Monoclinic Pb7S2Se2Te3 from first principles

The starting structure is that of PbS (Fm-3m), with 3/7 of the S replaced by Te and 2/7 of the S replaced by Se in one ordered arrangement.

How was it computed?
Structure relaxed by r2SCAN in the program VASP. Also run on that structure: the hybrid HSE06 (VASP). Relaxed separately: PBEsol (VASP).

Computing times, on virtual CPUs of a shared Intel Xeon server
Method | k-points | One run
r2SCAN (VASP) | 8×8×4 | not given
r2SCAN (GPAW) | 8×8×4 | 33 min on 8 CPUs
PBEsol (VASP) | 8×8×4 | not given
TASK (GPAW) | 8×8×4 | 26 min on 8 CPUs
HSE06 (VASP) | 4×4×2 | not given
One run is the wall time to compute the 14-atom cell from scratch, at fixed geometry with those k-points, plus any analysis of its bands, orbitals and charges, which differs between methods.

Spin-orbit coupling is left out of the properties listed below, though the crystal holds Pb and Te. The formation energy's elemental references include the S8 molecule.

What does the calculation predict?
Property | Method and value
Band gap (eV) | r2SCAN gives 0.74, HSE06 gives 0.87, PBEsol gives 0.27
Formation energy (eV/atom) | r2SCAN gives −0.587, PBEsol gives −0.454
Volume per atom (Å³) | r2SCAN gives 30.91, PBEsol gives 29.67
Harmonic-mean hole mass (m_e) | r2SCAN gives 0.14

In r2SCAN the gap is direct; the valence edge is mainly Te p and Pb s; the conduction edge is mainly Pb p. TASK in the program GPAW disagrees on the band gap, giving 1.36 eV.

What is known of its stability?
At 0 K, the machine-learned potential PET-OMat-S finds it unstable, with imaginary vibration at the zone centre (down to 33i cm⁻¹).

Where are the atoms?
The crystal is monoclinic (C2/m). Its primitive cell in extended XYZ format, in Å:
14
Lattice="0 -4.4229 0 -9.7298 2.2115 -0.032 4.0635 0 -10.0413" pbc="T T T"
S -6.752 -2.211 -0.732
S 1.085 0 -9.341
Se -5.033 0 -8
Se -0.634 -2.211 -2.073
Te -1.488 -2.211 -6.536
Te 2.032 0 -5.021
Te -4.179 0 -3.537
Pb 0 0 0
Pb -2.122 0 -8.841
Pb 1.567 -2.211 -7.382
Pb -4.631 -2.211 -5.87
Pb -1.035 0 -4.203
Pb -7.234 0 -2.691
Pb -3.545 -2.211 -1.232